Sr2MnReO6 (Fm-3m)

The starting structure is Materials Project mp-1205767.

Method
VASP relaxed the atoms and the lattice in PBE+U, with PBE PAW potentials (O, Mn_pv, Sr_sv, Re), a 520 eV cutoff, Gaussian smearing of 0.05 eV, U = 3.9 eV on Mn d and 5×5×5 k-points along the computed cell's own vectors. r2SCAN was run once at that geometry, with no U, from the same starting spins. The spins are collinear and spin–orbit coupling is left out, so no moment has an orbital part. An atom's moment is the part within a sphere round it, so the atoms' moments needn't add up to the cell's. In a test, such moments on V to Ni lay typically 0.2 to 0.4 μB from measured ordered moments. In a test, a search of spin orders like the one below ended with antiparallel spins for three in four known antiferromagnets, and with parallel ones for seven in eight ferromagnets.

Computing times, on virtual CPUs of a shared Intel Xeon server
Method | k-points | Work | Runs | Total CPU time
PBE+U (VASP) | 5×5×5 | 1 cell of 10 atoms, relaxed | 6 | 2.1 h
r2SCAN (VASP) | 5×5×5 | 1 cell of 10 atoms, fixed geometry | 1 | 7.6 min
A total includes any relaxation, mostly from another method's geometry, and further runs for band edges, spin states, other properties or references, whose cells and meshes can differ.

A machine-learned potential finds that the relaxed structure, once disturbed, distorts and gains about 20 meV per atom or more. In a metal, r2SCAN tends to overstate moments. The PBE+U formation energy is against the pure elements, each relaxed by the same method but with no U on Mn. It includes the fitted corrections of Wang et al. (2021) that the Materials Project uses: −0.687 eV for each O and −1.668 eV for each Mn. In a test on known compounds, such values lay typically 0.05 eV per atom from measured enthalpies, and over 0.18 in one case of ten. It doesn't show whether the crystal is stable against other compounds.

Results
Net spin moment of the 10-atom cell: PBE+U gives 4.00 μB, r2SCAN gives 5.58 μB
Formation energy: PBE+U gives −2.628 eV/atom
Volume: PBE+U gives 13.32 Å³ per atom

In PBE+U the state given has antiparallel spins that don't cancel, and no gap or one of under 0.1 eV. Its spins started with sizes of 5 μB on Mn and 1 μB on Re. The crystal was first relaxed from a start with parallel spins, and two other patterns of signs were then tried at that geometry. The first state is the one given. The nearest other had antiparallel spins that cancel, and lay 57 meV per atom of Mn or Re above it. An order that wasn't tried may lie lower. The relaxation kept the symmetry of the atoms and their starting spins. Any distortions of under 0.02 Å were then averaged out. r2SCAN reached another spin state than PBE+U did.

Structure
The crystal is cubic, Fm-3m (No. 225), with a = 8.108 Å. These and the sites are of the conventional cell, and the computed one has 10 atoms.

Element | Site | Position | Spin moment in PBE+U (μB) | Spin moment in r2SCAN (μB)
O | 24e | 0, 0, 0.2382 | 0.01 | 0.05
Mn | 4b | 0, 0, 1/2 | 4.53 | 4.42
Sr | 8c | 1/4, 1/4, 1/4 | −0.01 | 0.00
Re | 4a | 0, 0, 0 | −0.63 | 0.66